NaHSe (I4mm)

NaHSe was derived from CsHSe (I4mm) by replacing Cs by Na.

VASP relaxed the cell in r2SCAN+rVV10, with PBE PAW potentials (H, Na_pv, Se), a 520 eV cutoff, Gaussian smearing of 0.02 eV. That geometry also served for the hybrid HSE06 (VASP) and RPA@r2SCAN (VASP). A copy was also relaxed with rev-vdW-DF2 (Quantum ESPRESSO).

Computing times, on virtual CPUs of a shared Intel Xeon server
Method | k-points | One run
r2SCAN+rVV10 (VASP) | 8×8×8 | not given
rev-vdW-DF2 (Quantum ESPRESSO) | 8×8×8 | 2.8 min on 2 CPUs
TM (VASP) | 8×8×8 | not given
GLLB-SC (GPAW) | 8×8×8 | not given
HSEsol (VASP) | 5×5×5 | not given
HSE06 (VASP) | 5×5×5 | not given
RPA@r2SCAN (VASP) | n/a | not given
HSE06+BSE (VASP) | 9×9×9 | not given
One run is the wall time to compute the 3-atom cell from scratch, at fixed geometry with those k-points, plus any analysis of its bands, orbitals and charges, which differs between methods. The time of a method with +BSE in its name includes its semilocal bands and screening, but not the run whose gap it borrows. The RPA's time for a cell covers about twenty starts of its program, on the primitive cell and several k-meshes, which count as one run.

A machine-learned potential finds that this structure, once disturbed, distorts and gains at least 64 meV per atom. The RPA's numerical error is about 5 meV per atom in a crystal with a clear gap and 15 in one without, or at times three times that, so it doesn't resolve smaller differences.

The crystal is tetragonal (I4mm). Its primitive cell in fractional coordinates:
a, b, c = 4.621, 4.621, 4.621 Å; α, β, γ = 126.08°, 126.08°, 79.75°
H 0.3699 0.3699 0
Se 0.5767 0.5767 0
Na 0.0203 0.0203 0

Property | Method and value
Band gap (eV) | r2SCAN+rVV10 gives 2.54, HSE06 gives 3.11, rev-vdW-DF2 gives 1.86
Formation energy (eV/atom) | r2SCAN+rVV10 gives −0.643, rev-vdW-DF2 gives −0.534, RPA@r2SCAN gives −0.665
Volume per atom (Å³) | r2SCAN+rVV10 gives 20.75, rev-vdW-DF2 gives 22.06
Harmonic-mean electron mass (m_e) | r2SCAN+rVV10 gives 0.317, rev-vdW-DF2 gives 0.289
Highest TO phonon at Γ (cm⁻¹) | rev-vdW-DF2 gives 2308

In r2SCAN+rVV10 the valence edge is mainly Se p; the conduction edge is mainly Se s and Na s. GLLB-SC in the program GPAW disagrees on the band gap, giving 4.49 eV. Excitons were added by the Bethe-Salpeter equation (HSE06+BSE, in VASP), on r2SCAN bands moved rigidly to the gap of HSE06. In tests, such excitons' binding energies lay 10 to 90% above those of published calculations. The ions are held still. In a polar crystal their screening weakens the real binding, at times severalfold if it is well under 1 eV. HSE06's gap is often 1 to 3 eV too narrow in a wide-gap crystal, and about 1 eV in a thin film, which puts the excitons too low by as much, and an index up to 15% too high. In HSE06+BSE, the lowest direct exciton's binding energy is 0.58 eV and the lowest bright exciton's energy is 2.53 eV. The binding energy counts from the smallest direct gap, and that exciton is bright.

At 0 K, rev-vdW-DF2 finds it unstable, with imaginary vibration at the zone centre (down to 166i cm⁻¹).